Relaxed structures: BeCdO2

The crystal structure of BeCdO2 was changed from Pmn21 to Pmc21 or P-4m2. The composition was held, and the atoms and the lattice relaxed within each structure's symmetry.

BeCdO2 (Pmn21), relaxed in PBEsol (VASP) (doubtful: two programs disagree under PBEsol):
{"group": "Pmn2_1", "cell": {"a": 2.994, "b": 6.741, "c": 4.068}, "sites": [["Be", "2a", 0, 0.5985, 0.992], ["Cd", "2a", 0, 0.157, 0.9639], ["O", "2a", 0, 0.436, 0.696], ["O", "2a", 0, 0.8331, 0.8746]]}

BeCdO2 (Pmn21), relaxed in N12 (VASP):
{"group": "Pmn2_1", "cell": {"a": 2.968, "b": 6.741, "c": 4.044}, "sites": [["Be", "2a", 0, 0.5978, 0.9935], ["Cd", "2a", 0, 0.1567, 0.9613], ["O", "2a", 0, 0.4366, 0.6953], ["O", "2a", 0, 0.832, 0.8764]]}

BeCdO2 (Pmn21), relaxed in PBEsol+D3(BJ)-ATM (our DFT code):
{"group": "Pmn2_1", "cell": {"a": 2.965, "b": 6.697, "c": 4.029}, "sites": [["Be", "2a", 0, 0.5987, 0.9924], ["Cd", "2a", 0, 0.1573, 0.9626], ["O", "2a", 0, 0.4361, 0.6958], ["O", "2a", 0, 0.834, 0.8757]]}

BeCdO2 (Pmn21), relaxed in r2SCAN+D3(BJ) (our DFT code):
{"group": "Pmn2_1", "cell": {"a": 2.985, "b": 6.764, "c": 3.994}, "sites": [["Be", "2a", 0, 0.5978, 0.9911], ["Cd", "2a", 0, 0.1576, 0.9598], ["O", "2a", 0, 0.4368, 0.6949], ["O", "2a", 0, 0.8333, 0.8807]]}

BeCdO2 (Pmn21), relaxed in HSE06 (VASP):
{"group": "Pmn2_1", "cell": {"a": 3.022, "b": 6.734, "c": 4.054}, "sites": [["Be", "2a", 0, 0.5985, 0.9891], ["Cd", "2a", 0, 0.1587, 0.9673], ["O", "2a", 0, 0.4362, 0.6948], ["O", "2a", 0, 0.8331, 0.8753]]}

BeCdO2 (Pmn21), relaxed in M06-SX (VASP):
{"group": "Pmn2_1", "cell": {"a": 2.989, "b": 6.773, "c": 4.014}, "sites": [["Be", "2a", 0, 0.5975, 0.9891], ["Cd", "2a", 0, 0.1598, 0.9612], ["O", "2a", 0, 0.4391, 0.6912], ["O", "2a", 0, 0.8333, 0.885]]}

BeCdO2 (Pmc21), relaxed in r2SCAN (our DFT code):
{"group": "Pmc2_1", "cell": {"a": 2.989, "b": 5.599, "c": 5.055}, "sites": [["Be", "2b", 0.5, 0.3454, 0.5045], ["Cd", "2a", 0, 0.1946, 0.0041], ["O", "2a", 0, 0.1941, 0.5645], ["O", "2b", 0.5, 0.4215, 0.1953]]}

BeCdO2 (Pmc21), relaxed in PBEsol (VASP):
{"group": "Pmc2_1", "cell": {"a": 2.986, "b": 5.608, "c": 5.069}, "sites": [["Be", "2b", 0.5, 0.346, 0.5047], ["Cd", "2a", 0, 0.1914, 0.0037], ["O", "2a", 0, 0.1965, 0.5658], ["O", "2b", 0.5, 0.4195, 0.1941]]}

BeCdO2 (Pmc21), relaxed in N12 (VASP):
{"group": "Pmc2_1", "cell": {"a": 2.964, "b": 5.576, "c": 5.068}, "sites": [["Be", "2b", 0.5, 0.344, 0.5052], ["Cd", "2a", 0, 0.1945, 0.0021], ["O", "2a", 0, 0.1956, 0.5649], ["O", "2b", 0.5, 0.4213, 0.1961]]}

BeCdO2 (Pmc21), relaxed in HSE06 (VASP):
{"group": "Pmc2_1", "cell": {"a": 3.014, "b": 5.6, "c": 5.058}, "sites": [["Be", "2b", 0.5, 0.3469, 0.5043], ["Cd", "2a", 0, 0.194, 0.0045], ["O", "2a", 0, 0.1958, 0.5655], ["O", "2b", 0.5, 0.4194, 0.194]]}

BeCdO2 (P-4m2), relaxed in r2SCAN (our DFT code):
{"group": "P-4m2", "cell": {"a": 2.982, "c": 4.817}, "sites": [["Be", "1c", 0.5, 0.5, 0.5], ["Cd", "1a", 0, 0, 0], ["O", "2g", 0, 0.5, 0.3269]]}

BeCdO2 (P-4m2), relaxed in PBEsol (VASP):
{"group": "P-4m2", "cell": {"a": 2.985, "c": 4.82}, "sites": [["Be", "1c", 0.5, 0.5, 0.5], ["Cd", "1a", 0, 0, 0], ["O", "2g", 0, 0.5, 0.3282]]}

BeCdO2 (P-4m2), relaxed in N12 (VASP):
{"group": "P-4m2", "cell": {"a": 2.967, "c": 4.81}, "sites": [["Be", "1c", 0.5, 0.5, 0.5], ["Cd", "1a", 0, 0, 0], ["O", "2g", 0, 0.5, 0.3287]]}

BeCdO2 (P-4m2), relaxed in PBEsol+D3(BJ)-ATM (our DFT code):
{"group": "P-4m2", "cell": {"a": 2.956, "c": 4.793}, "sites": [["Be", "1c", 0.5, 0.5, 0.5], ["Cd", "1a", 0, 0, 0], ["O", "2g", 0, 0.5, 0.3275]]}

BeCdO2 (P-4m2), relaxed in r2SCAN+D3(BJ) (our DFT code):
{"group": "P-4m2", "cell": {"a": 2.967, "c": 4.811}, "sites": [["Be", "1c", 0.5, 0.5, 0.5], ["Cd", "1a", 0, 0, 0], ["O", "2g", 0, 0.5, 0.3271]]}

BeCdO2 (P-4m2), relaxed in HSE06 (VASP):
{"group": "P-4m2", "cell": {"a": 3.004, "c": 4.787}, "sites": [["Be", "1c", 0.5, 0.5, 0.5], ["Cd", "1a", 0, 0, 0], ["O", "2g", 0, 0.5, 0.3271]]}

BeCdO2 (P-4m2), relaxed in M06-SX (VASP):
{"group": "P-4m2", "cell": {"a": 2.977, "c": 4.831}, "sites": [["Be", "1c", 0.5, 0.5, 0.5], ["Cd", "1a", 0, 0, 0], ["O", "2g", 0, 0.5, 0.3278]]}
